Crystal record: HfSiCN (R3m)

This crystal was derived from HfZrCN (R3m; itself made from HfN by substitution) by replacing Zr by Si.

The geometry is from PBEsol (VASP, 520 eV cutoff) under symmetry constraints. Values from the machine-learned potential PET-OMat-S follow a separate relaxation.

Computing times, on virtual CPUs of a shared server
Method | k-points | One run
PBEsol (VASP) | 16×16×16 | 78 s on 1 CPU
r2SCAN (VASP) | 16×16×16 | 4.6 min on 1 CPU
PET-OMat-S | n/a | under 1 s on 1 CPU
One run is the wall time to compute the 4-atom cell from scratch, at fixed geometry with those k-points, plus any analysis of its bands, orbitals and charges, which differs between methods.

A machine-learned potential finds that this structure, once disturbed, distorts and gains at least 367 meV per atom. The formation energy's elemental references include diamond-cubic C. The plasma energy is the unscreened one, from the bands' slopes on the Fermi surface, which was sampled on a fine grid of its own, and not on the k-mesh. It is not the plasmon's energy, which is shifted by transitions between bands. Among metals that have been measured, Drude fits to optical data mostly come within 10% of such values for simple and noble metals. They are up to about 40% lower for transition metals and their compounds, and lower still for strongly correlated ones. The mean over directions is a root mean square. Spin-orbit coupling can matter with Hf: in tests on metals with 5d elements, it lowered the plasma energy by 5% typically and 17% at most. The product ρλ of resistivity and mean free path follows from the Fermi surface alone, which was sampled on a fine grid of its own, and not on the k-mesh. It assumes one mean free path λ for all electrons, and gives neither ρ nor λ by itself. The smaller it is, the less resistivity a thin film's or wire's surfaces add. As a guide to real films it is rough: among metals that have been measured, fits to resistivity against thickness match it for some, and are larger for most, at times tenfold. The mean over directions is a harmonic one. Spin-orbit coupling can matter with Hf: in tests on W and Pt, it raised ρλ by 10 to 25%.

data_HfSiCN
_symmetry_space_group_name_H-M 'R3m'
_symmetry_Int_Tables_number 160
_cell_length_a 2.989
_cell_length_b 2.989
_cell_length_c 15.379
_cell_angle_alpha 90
_cell_angle_beta 90
_cell_angle_gamma 120
loop_
_atom_site_label
_atom_site_fract_x
_atom_site_fract_y
_atom_site_fract_z
C1 0 0 0.234
N1 0 0 0.7603
Si1 0 0 0.5067
Hf1 0 0 0.999

Method | Formation energy (eV/atom) | Volume per atom (Å³) | Drude plasma energy (mean over directions), in eV | Resistivity times mean free path, ρλ (mean over directions), in 10⁻¹⁶ Ω m²
PBEsol | −0.576 | 9.92 | 5.62 | 11.2
PET-OMat-S | −0.398 | 10.25 | n/a | n/a

It has no band gap in PBEsol, and the states at the Fermi level are mainly Hf d.

At 0 K, PBEsol finds it unstable against strain.